Sb6AlN3As4 (R3m)

This crystal was derived from In6AlP3As4 (R3m; itself made from InAs by substitution) by replacing P by N, then replacing In by Sb.

We optimised the atoms and lattice with plane-wave PBEsol in VASP, keeping the symmetry. We then ran the hybrid HSE06 (VASP) and r2SCAN (VASP) on the result.

Computing times, on virtual CPUs of a shared Intel Xeon server
Method | k-points | One run
PBEsol (VASP) | 9×9×9 | 4.9 min on 4 CPUs
r2SCAN (VASP) | 9×9×9 | 9 min on 4 CPUs
rMS-RPBEl (VASP) | 9×9×9 | 8.6 min on 4 CPUs
HSE06 (VASP) | 8×8×8 | 3.2 h on 16 CPUs
One run is the wall time to compute the 14-atom cell from scratch, at fixed geometry with those k-points, plus any analysis of its bands, orbitals and charges, which differs between methods. HSE06 (VASP) takes its exact exchange from every second k-point along each axis.

An atom moved by 1.0 Å as the cell relaxed, so its bonds may not be those that it was built with. A machine-learned potential finds that this structure, once disturbed, distorts and gains at least 192 meV per atom. HSE06 tends to make a metal's bands too wide and its moments too large, so a GGA is often nearer to measurement. The density of states is a broadened average over interpolated bands, and can be 20% or more from the value at the Fermi level itself.

Formation energy (eV/atom): PBEsol gives 0.251
Volume per atom (Å³): PBEsol gives 20.63
Density of states within 0.4 eV of E_F (states/eV per atom): PBEsol gives 0.26, HSE06 gives 0.16, r2SCAN gives 0.21

It has no band gap in PBEsol. It has none in HSE06 either. The machine-learned potential SevenNet-l3i5 has no result, as it relaxes the parent to another structure.

In PBEsol it is unstable against its elements.

data_Sb6AlN3As4
_symmetry_space_group_name_H-M 'R3m'
_symmetry_Int_Tables_number 160
_cell_length_a 3.674
_cell_length_b 3.674
_cell_length_c 74.148
_cell_angle_alpha 90
_cell_angle_beta 90
_cell_angle_gamma 120
loop_
_atom_site_label
_atom_site_fract_x
_atom_site_fract_y
_atom_site_fract_z
Al1 0 0 0.9325
N1 0 0 0.2654
N2 0 0 0.5736
N3 0 0 0.7022
As1 0 0 0.994
As2 0 0 0.8677
As3 0 0 0.143
As4 0 0 0.422
Sb1 0 0 0.6391
Sb2 0 0 0.2334
Sb3 0 0 0.513
Sb4 0 0 0.7885
Sb5 0 0 0.0674
Sb6 0 0 0.3583